Triclinic Cu4SiGeS6 from first principles

Cu4SiGeS6 was modelled from Cu2SiS3 (Cc) by replacing 50% of the Si by Ge in an ordered pattern.

HSE06: hybrid DFT (VASP), gave the structure
r2SCAN: meta-GGA DFT (VASP), relaxed for itself
MACE-MPA-0: machine-learned potential, relaxed for itself

Computing times, on virtual CPUs of a shared Intel Xeon server
Method | k-points | One run
HSE06 (VASP) | 3×3×3 | 18 min on 16 CPUs
r2SCAN (VASP) | 5×5×4 | 3.5 min on 16 CPUs
mBJ (VASP) | 5×5×4 | 35 min on 2 CPUs
mTASK (VASP) | 5×5×4 | 38 min on 4 CPUs
MN12-SX (VASP) | 3×3×2 | 5 min on 16 CPUs
MACE-MPA-0 | n/a | under 1 s on 1 CPU
One run is the wall time to compute the 12-atom cell from scratch, at fixed geometry with those k-points, plus any analysis of its bands, orbitals and charges, which differs between methods. Semilocal runs correct the energies, forces and stresses of HSE06 (VASP) for a coarse k-mesh, and a single run's time leaves them out.

The formation energy's elemental references include the S8 molecule. The HSE06 k-mesh is coarse, which can put its gap about 0.05 eV off.

Triclinic, P1 (No. 1), with a = 6.359 Å, b = 6.392 Å, c = 6.465 Å, α = 60.5°, β = 81.3°, γ = 71.9°
Ge (0.022, 0.389, 0.168)
Si (0.520, 0.564, 0.829)
S (0.120, 0.032, 0.168), (0.616, 0.217, 0.834), (0.618, 0.851, 0.528), (0.122, 0.375, 0.484), (0.153, 0.691, 0.842), (0.637, 0.538, 0.147)
Cu (0.999, 0.090, 0.823), (0.500, 0.913, 0.176), (0.499, 1/4, 0.494), (0.998, 0.741, 0.507)

Si has 4 S at 2.09 to 2.22 Å; Cu has 4 S at 2.28 to 2.38 Å; Ge has 4 S at 2.18 to 2.33 Å.

Property | HSE06 | r2SCAN | MACE-MPA-0
Band gap (eV) | 1.82 | 0.79 | n/a
Formation energy (eV/atom) | −0.498 | −0.494 | −0.389
Volume per atom (Å³) | 18.12 | 17.84 | 18.23
Bulk modulus (GPa) | n/a | n/a | 72
Harmonic-mean electron mass (m_e) | n/a | 0.228 | n/a
Harmonic-mean hole mass (m_e) | n/a | 0.50 | n/a

In HSE06 the gap is direct; the valence edge is mainly Cu d and S p.

At 0 K, MACE-MPA-0 finds no imaginary vibration at the zone centre.